Relaxed structures: Cs2CuMnCl6

In Cs2CuMnCl6, a fraction x of the Cl atoms was replaced by I. Every composition used one cell of 10 atoms with 6 of these sites, and the atoms and the lattice relaxed.

Cs2CuMnCl6 (I4/mmm), spin-polarized, relaxed in PBEsol:
{"group": "I4/mmm", "cell": {"a": 7.176, "c": 9.828}, "sites": [["Cl", "4e", 0, 0, 0.2219], ["Cl", "8h", 0.2259, 0.2259, 0.5], ["Cs", "4d", 0, 0.5, 0.25], ["Cu", "2a", 0, 0, 0], ["Mn", "2b", 0, 0, 0.5]]}

Cs2CuMnCl6 (I4/mmm), spin-polarized, relaxed in r2SCAN+rVV10:
{"group": "I4/mmm", "cell": {"a": 7.102, "c": 9.827}, "sites": [["Cl", "4e", 0, 0, 0.2332], ["Cl", "8h", 0.2402, 0.2402, 0.5], ["Cs", "4d", 0, 0.5, 0.25], ["Cu", "2a", 0, 0, 0], ["Mn", "2b", 0, 0, 0.5]]}

Cs2CuMnI2Cl4 (Fmmm), spin-polarized, unstable to distortion according to a learned potential, relaxed in PBEsol:
{"group": "Fmmm", "cell": {"a": 9.773, "b": 10.915, "c": 11.305}, "sites": [["Cl", "8g", 0.2269, 0, 0], ["Cl", "8i", 0, 0, 0.298], ["Cs", "8f", 0.25, 0.25, 0.25], ["Cu", "4a", 0, 0, 0], ["I", "8h", 0, 0.2479, 0], ["Mn", "4b", 0, 0, 0.5]]}

Cs2CuMnI2Cl4 (Fmmm), spin-polarized, unstable to distortion according to a learned potential, relaxed in r2SCAN+rVV10:
{"group": "Fmmm", "cell": {"a": 9.837, "b": 11.019, "c": 11.225}, "sites": [["Cl", "8g", 0.2317, 0, 0], ["Cl", "8i", 0, 0, 0.2908], ["Cs", "8f", 0.25, 0.25, 0.25], ["Cu", "4a", 0, 0, 0], ["I", "8h", 0, 0.24, 0], ["Mn", "4b", 0, 0, 0.5]]}

Cs2CuMnI3Cl3 (Fmm2), spin-polarized, unstable to distortion according to a learned potential, relaxed in PBEsol:
{"group": "Fmm2", "cell": {"a": 10.985, "b": 11.155, "c": 10.361}, "sites": [["Cl", "4a", 0, 0, 0.2397], ["Cl", "8c", 0, 0.2039, 0.4878], ["Cs", "8b", 0.25, 0.25, 0.2562], ["Cu", "4a", 0, 0, 0.0148], ["I", "4a", 0, 0, 0.7617], ["I", "8d", 0.2366, 0, 0.0086], ["Mn", "4a", 0, 0, 0.4786]]}

Cs2CuMnI3Cl3 (Fmm2), spin-polarized, unstable to distortion according to a learned potential, relaxed in r2SCAN+rVV10:
{"group": "Fmm2", "cell": {"a": 11.019, "b": 11.102, "c": 10.574}, "sites": [["Cl", "4a", 0, 0, 0.7645], ["Cl", "8d", 0.2103, 0, 0.511], ["Cs", "8b", 0.25, 0.25, 0.2436], ["Cu", "4a", 0, 0, 0.9866], ["I", "4a", 0, 0, 0.2339], ["I", "8c", 0, 0.2369, 0.9902], ["Mn", "4a", 0, 0, 0.5253]]}

Cs2CuMnI5Cl (Fmm2), spin-polarized, unstable to distortion according to a learned potential, relaxed in PBEsol:
{"group": "Fmm2", "cell": {"a": 11.022, "b": 11.403, "c": 11.37}, "sites": [["Cl", "4a", 0, 0, 0.7087], ["Cs", "8b", 0.25, 0.25, 0.245], ["Cu", "4a", 0, 0, 0.037], ["I", "4a", 0, 0, 0.2739], ["I", "8c", 0, 0.2339, 0.5015], ["I", "8d", 0.2205, 0, 0.9875], ["Mn", "4a", 0, 0, 0.5123]]}

Cs2CuMnI6 (I4/mmm), spin-polarized, unstable to distortion according to a learned potential, relaxed in PBEsol:
{"group": "I4/mmm", "cell": {"a": 8.059, "c": 11.219}, "sites": [["Cs", "4d", 0, 0.5, 0.25], ["Cu", "2a", 0, 0, 0], ["I", "4e", 0, 0, 0.2234], ["I", "8h", 0.2335, 0.2335, 0.5], ["Mn", "2b", 0, 0, 0.5]]}

Cs2CuMnI6 (I4/mmm), spin-polarized, unstable to distortion according to a learned potential, relaxed in r2SCAN+rVV10:
{"group": "I4/mmm", "cell": {"a": 8.103, "c": 11.248}, "sites": [["Cs", "4d", 0, 0.5, 0.25], ["Cu", "2a", 0, 0, 0], ["I", "4e", 0, 0, 0.2308], ["I", "8h", 0.2408, 0.2408, 0.5], ["Mn", "2b", 0, 0, 0.5]]}
